Relaxed structures: SnGeSe4

A uniaxial stress strained SnGeSe4 along [010]. Positive strain is tensile. Indices refer to the conventional cell of the ordered crystal (P21/c). The atoms and the rest of the lattice relaxed, so that the only stress is the imposed one.

SnGeSe4 (P21/c), unstable to distortion according to a learned potential, relaxed in LDA (VASP):
{"group": "P2_1/c", "cell": {"a": 6.633, "b": 6.511, "c": 6.961, "beta": 96.26}, "sites": [["Ge", "2d", 0.5, 0, 0.5], ["Se", "4e", 0.1259, 0.0785, 0.6139], ["Se", "4e", 0.4255, 0.6035, 0.622], ["Sn", "2a", 0, 0, 0]]}

SnGeSe4 (P21/c), -0.8% uniaxial strain along [010], relaxed in PBEsol (Quantum ESPRESSO):
{"group": "P2_1/c", "cell": {"a": 6.774, "b": 6.596, "c": 6.93, "beta": 96.11}, "sites": [["Ge", "2d", 0.5, 0, 0.5], ["Se", "4e", 0.1259, 0.0791, 0.6097], ["Se", "4e", 0.4212, 0.6047, 0.614], ["Sn", "2a", 0, 0, 0]]}

SnGeSe4 (P21/c), -0.8% uniaxial strain along [010], relaxed in LDA (VASP):
{"group": "P2_1/c", "cell": {"a": 6.623, "b": 6.453, "c": 6.988, "beta": 96.28}, "sites": [["Ge", "2d", 0.5, 0, 0.5], ["Se", "4e", 0.1265, 0.0769, 0.6148], ["Se", "4e", 0.4256, 0.6015, 0.6246], ["Sn", "2a", 0, 0, 0]]}

SnGeSe4 (P21/c), +0.8% uniaxial strain along [010], relaxed in PBEsol (Quantum ESPRESSO):
{"group": "P2_1/c", "cell": {"a": 6.766, "b": 6.702, "c": 6.876, "beta": 95.79}, "sites": [["Ge", "2d", 0.5, 0, 0.5], ["Se", "4e", 0.1241, 0.0834, 0.6071], ["Se", "4e", 0.4217, 0.6085, 0.6106], ["Sn", "2a", 0, 0, 0]]}

SnGeSe4 (P21/c), +0.8% uniaxial strain along [010], relaxed in LDA (VASP):
{"group": "P2_1/c", "cell": {"a": 6.653, "b": 6.557, "c": 6.924, "beta": 96.33}, "sites": [["Ge", "2d", 0.5, 0, 0.5], ["Se", "4e", 0.1259, 0.0798, 0.6127], ["Se", "4e", 0.4248, 0.6053, 0.6189], ["Sn", "2a", 0, 0, 0]]}

SnGeSe4 (P21/c), +1.6% uniaxial strain along [010], relaxed in PBEsol (Quantum ESPRESSO):
{"group": "P2_1/c", "cell": {"a": 6.762, "b": 6.756, "c": 6.842, "beta": 95.56}, "sites": [["Ge", "2d", 0.5, 0, 0.5], ["Se", "4e", 0.123, 0.0859, 0.6054], ["Se", "4e", 0.4218, 0.6106, 0.6086], ["Sn", "2a", 0, 0, 0]]}

SnGeSe4 (P21/c), +1.6% uniaxial strain along [010], relaxed in LDA (VASP):
{"group": "P2_1/c", "cell": {"a": 6.672, "b": 6.609, "c": 6.881, "beta": 96.39}, "sites": [["Ge", "2d", 0.5, 0, 0.5], ["Se", "4e", 0.1257, 0.0816, 0.6112], ["Se", "4e", 0.4239, 0.6076, 0.6156], ["Sn", "2a", 0, 0, 0]]}

SnGeSe4 (P21/c), +1.6% uniaxial strain along [010], other dimensions held, relaxed in PBEsol (Quantum ESPRESSO):
{"group": "P2_1/c", "cell": {"a": 6.767, "b": 6.756, "c": 6.907, "beta": 95.96}, "sites": [["Ge", "2d", 0.5, 0, 0.5], ["Se", "4e", 0.1231, 0.0841, 0.607], ["Se", "4e", 0.4233, 0.6092, 0.6095], ["Sn", "2a", 0, 0, 0]]}

SnGeSe4 (P21/c), +1.6% uniaxial strain along [010], other dimensions held, relaxed in LDA (VASP):
{"group": "P2_1/c", "cell": {"a": 6.629, "b": 6.609, "c": 6.964, "beta": 96.21}, "sites": [["Ge", "2d", 0.5, 0, 0.5], ["Se", "4e", 0.1241, 0.0811, 0.6126], ["Se", "4e", 0.4267, 0.6061, 0.6187], ["Sn", "2a", 0, 0, 0]]}
